Relaxed structures: LiGaO2

In LiGaO2, every Li atom was replaced by Na or K. Each began in the structure of LiGaO2, and the atoms and the lattice relaxed within its symmetry.

LiGaO2 (I-42d), relaxed in mBEEF (VASP):
{"group": "I-42d", "cell": {"a": 4.463, "c": 8.58}, "sites": [["Ga", "4b", 0, 0, 0.5], ["Li", "4a", 0, 0, 0], ["O", "8d", 0.2273, 0.75, 0.625]]}

LiGaO2 (I-42d), relaxed in LDA (SIESTA):
{"group": "I-42d", "cell": {"a": 4.398, "c": 8.63}, "sites": [["Ga", "4b", 0, 0, 0.5], ["Li", "4a", 0, 0, 0], ["O", "8d", 0.2337, 0.75, 0.625]]}

KGaO2 (I-42d), relaxed in mBEEF (VASP):
{"group": "I-42d", "cell": {"a": 5.655, "c": 7.774}, "sites": [["Ga", "4b", 0, 0, 0.5], ["K", "4a", 0, 0, 0], ["O", "8d", 0.1223, 0.75, 0.625]]}

KGaO2 (I-42d), relaxed in LDA (SIESTA):
{"group": "I-42d", "cell": {"a": 5.626, "c": 7.162}, "sites": [["Ga", "4b", 0, 0, 0.5], ["K", "4a", 0, 0, 0], ["O", "8d", 0.142, 0.75, 0.625]]}
